Crystal record: BaHN (I4mm)

The starting structure is a calculated one from the Open Quantum Materials Database.

How was it computed?
PBEsol: plane-wave DFT (Quantum ESPRESSO), gave the structure
HSE06: hybrid DFT (VASP), relaxed for itself
SevenNet-l3i5: machine-learned potential, relaxed for itself
OFR2: meta-GGA DFT (VASP), relaxed for itself

Computing times, on virtual CPUs of a shared Intel Xeon server
Method | k-points | One run
PBEsol (Quantum ESPRESSO) | 9×9×9 | 41 s on 1 CPU
OFR2 (VASP) | 9×9×9 | not given
r2SCAN (Quantum ESPRESSO) | 9×9×9 | 5.6 min on 1 CPU
revM11 (VASP) | 5×5×5 | not given
HSE06 (VASP) | 4×4×4 | not given
RPA@r2SCAN (VASP) | n/a | not given
SevenNet-l3i5 | n/a | under 1 s on 1 CPU
One run is the wall time to compute the 3-atom cell from scratch, at fixed geometry with those k-points, plus any analysis of its bands, orbitals and charges, which differs between methods. Semilocal runs correct the energies, forces and stresses of HSE06 (VASP) for a coarse k-mesh, and a single run's time leaves them out. The RPA's time for a cell covers about twenty starts of its program, on the primitive cell and several k-meshes, which count as one run.

OFR2 is an orbital-free form of r2SCAN, made for metals, which takes the density's Laplacian in place of the kinetic energy density. OFR2 typically makes a semiconductor's gap 1.0 eV too narrow. The HSE06 k-mesh is coarse, which can put its gap about 0.05 eV off.

Where are the atoms?
Tetragonal, I4mm (No. 107), with a = 4.016 Å, c = 6.309 Å
H 2a (0, 0, 0.566)
N 2a (0, 0, 0.400)
Ba 2a (0, 0, 0.999)

Ba has 5 N at 2.53 to 2.91 Å.

What is known of its stability?
At 0 K, PBEsol finds no imaginary vibration at the zone centre. The RPA's numerical error is about 5 meV per atom in a crystal with a clear gap and 15 in one without, or at times three times that, so it doesn't resolve smaller differences. In RPA@r2SCAN (VASP), at the PBEsol geometry and so with some strain energy, this crystal's formation energy from the elements is −0.660 eV/atom.

What does the calculation predict?
Property | PBEsol | HSE06 | SevenNet-l3i5 | OFR2
Band gap (eV) | 1.56 | 2.74 | n/a | 1.69
Formation energy (eV/atom) | −0.687 | −0.653 | −0.623 | −0.732
Volume per atom (Å³) | 16.96 | 17.28 | 18.49 | 16.84
Mean static permittivity | 19.8 | n/a | n/a | n/a
Bulk modulus (GPa) | 51 | n/a | 35 | n/a
Harmonic-mean electron mass (m_e) | n/a | 0.454 | n/a | 0.454
Harmonic-mean hole mass (m_e) | 0.71 | 0.76 | n/a | 0.76
Long-wavelength refractive index | 2.27 | n/a | n/a | n/a
Shear modulus (GPa) | 19 | n/a | 20 | n/a
Debye temperature from elasticity (K) | 257 | n/a | 264 | n/a

In PBEsol the gap is direct; the valence edge is mainly N p; the conduction edge is mainly Ba d. revM11 typically makes a semiconductor's gap 4.3 eV too wide. The hybrid revM11 in the program VASP disagrees on the band gap, giving 7.78 eV.